Crystal record: Au2CoSnS4 (I-42m)

Au2CoSnS4 was built from Cu2CoSnS4 (I-42m) by replacing Cu by Au.

How was it computed?
Structure relaxed by r2SCAN in our DFT code. Relaxed separately: the hybrid HSE06 (our DFT code) and PBEsol (our DFT code).

Computing times, on virtual CPUs of a shared AMD EPYC server
Method | k-points | One run
r2SCAN (our DFT code) | 10×10×10 | 2.2 min on 1 CPU
PBEsol (our DFT code) | 10×10×10 | 81 s on 1 CPU
MGGAC (VASP) | 10×10×10 | not given
r2SCAN+rVV10 (our DFT code) | 10×10×10 | 74 s on 1 CPU
HSE06 (our DFT code) | 10×10×10 | 60 s on 16 CPUs
One run is the wall time to compute the 8-atom cell from scratch, at fixed geometry with those k-points, plus any analysis of its bands, orbitals and charges, which differs between methods.

A machine-learned potential finds that this structure, once disturbed, distorts and gains at least 17 meV per atom. The properties listed below are for a state with no moment on Co. The formation energy's elemental references include the S8 molecule. HSE06 tends to make a metal's bands too wide and its moments too large, so a GGA is often nearer to measurement. The density of states is a broadened average over interpolated bands, and can be 20% or more from the value at the Fermi level itself.

What does the calculation predict?
Formation energy (eV/atom): r2SCAN gives −0.107, HSE06 gives 0.001, PBEsol gives −0.131
Volume per atom (Å³): r2SCAN gives 21.47, HSE06 gives 21.32, PBEsol gives 20.92
Density of states at E_F (states/eV per atom): r2SCAN gives 0.62, HSE06 gives 0.38, PBEsol gives 0.61
Highest phonon at Γ (cm⁻¹): r2SCAN gives 350, PBEsol gives 370

It has no band gap in r2SCAN, and the states at the Fermi level are mainly Co d and S p. It has none in HSE06 either. PBEsol+DMFT in the program w2dynamics has no result, as its moments came out too far above those with which the cell was relaxed.

What is known of its stability?
At 0 K, r2SCAN finds no imaginary vibration at the zone centre, though PBEsol finds it unstable against strain.

Where are the atoms?
The crystal is tetragonal (I-42m). Its primitive cell in POSCAR format:
Au2CoSnS4
1.0
-2.7999 2.7999 5.4772
2.7999 -2.7999 5.4772
2.7999 2.7999 -5.4772
S Co Au Sn
4 1 2 1
Direct
0.8991 0.3313 0
0.6687 0.6687 0.5678
0.3313 0.8991 0
0.1009 0.1009 0.4322
0 0 0
0.25 0.75 0.5
0.75 0.25 0.5
0.5 0.5 0